Relaxed structures: In2GaAl2As5

Films of In2GaAl2As5 with (11-20) faces were cut to different thicknesses. Each has the bulk's composition, and bare surfaces. Indices refer to the conventional cell of the ordered crystal (R3m). The in-plane lattice was held at the bulk's, and all atoms relaxed.

The (11-20) surface of In2GaAl2As5 (R3m), 4.2 Å film, relaxed in PBE (VASP):
20
Lattice="17.2837 0 0 -1.0121 7.1731 0 0 0 15.0912" pbc="T T F"
As 6.937 2.137 6.123
As 2.742 6.258 6.078
As 16.78 3.266 6.335
As 13.825 0.525 6.36
As 9.818 4.931 6.361
Al 9.048 2.753 7.23
In 5.056 7.026 7.157
Al 15.996 1.149 7.33
In 1.857 4.058 7.275
Ga 12.01 5.557 7.292
In 2.363 0.471 7.816
Ga 12.516 1.97 7.8
Al 15.49 4.735 7.761
In 5.562 3.439 7.934
Al 8.542 6.34 7.862
As 10.324 1.344 8.73
As 13.319 4.111 8.731
As 16.274 6.853 8.756
As 3.248 2.671 9.013
As 6.431 5.724 8.968

The (11-20) surface of In2GaAl2As5 (R3m), 6.3 Å film, relaxed in PBE (VASP):
30
Lattice="17.2837 0 0 -1.0121 7.1731 0 0 0 17.1824" pbc="T T F"
As 6.847 2.29 6.127
As 2.506 6.505 6.113
As 13.648 0.699 6.351
As 16.539 3.489 6.351
As 9.698 5.048 6.363
In 5.044 7.01 6.727
In 1.819 4.044 6.793
Al 15.966 1.186 7.006
Al 9.109 2.725 6.958
Ga 12.026 5.555 6.972
In 2.678 0.103 8.591
As 10.333 1.294 8.591
Ga 12.851 1.627 8.591
As 3.276 2.708 8.591
In 5.967 3.061 8.591
As 13.31 4.134 8.591
Al 15.806 4.396 8.591
As 6.425 5.687 8.591
Al 8.916 5.943 8.591
As 16.236 6.923 8.591
Al 15.966 1.186 10.176
Al 9.109 2.725 10.224
Ga 12.026 5.555 10.21
In 1.819 4.044 10.39
In 5.044 7.01 10.455
As 13.648 0.699 10.832
As 16.539 3.489 10.831
As 9.698 5.048 10.82
As 6.847 2.29 11.055
As 2.506 6.505 11.07

The (11-20) surface of In2GaAl2As5 (R3m), 8.4 Å film, relaxed in PBE (VASP):
40
Lattice="17.2837 0 0 -1.0121 7.1731 0 0 0 19.2736" pbc="T T F"
As 6.871 2.28 6.044
As 2.521 6.491 6.001
As 13.641 0.695 6.391
As 16.505 3.492 6.365
As 9.722 5.044 6.388
In 5.009 7.058 6.791
In 1.751 4.118 6.89
Al 9.061 2.76 7.059
Ga 12.006 5.587 7.12
Al 15.913 1.234 7.159
In 2.605 0.205 8.363
In 5.834 3.154 8.363
Ga 12.766 1.696 8.518
Al 15.755 4.481 8.52
Al 8.845 6.02 8.503
As 3.192 2.776 8.636
As 6.376 5.734 8.625
As 10.277 1.345 8.667
As 13.275 4.175 8.686
As 16.212 6.973 8.664
As 13.781 0.589 10.587
As 6.882 2.148 10.649
As 16.718 3.387 10.61
As 9.771 4.931 10.606
As 2.686 6.362 10.638
Al 16.261 0.894 10.754
Al 9.351 2.433 10.771
Ga 12.26 5.283 10.756
In 2.099 3.791 10.911
In 5.328 6.741 10.911
Al 15.407 4.82 12.115
Ga 12.512 2 12.154
Al 8.555 6.346 12.215
In 2.257 0.532 12.383
In 5.515 3.471 12.483
As 10.228 1.457 12.885
As 13.135 4.282 12.882
As 15.999 7.079 12.908
As 6.365 5.866 13.229
As 3.027 2.904 13.273
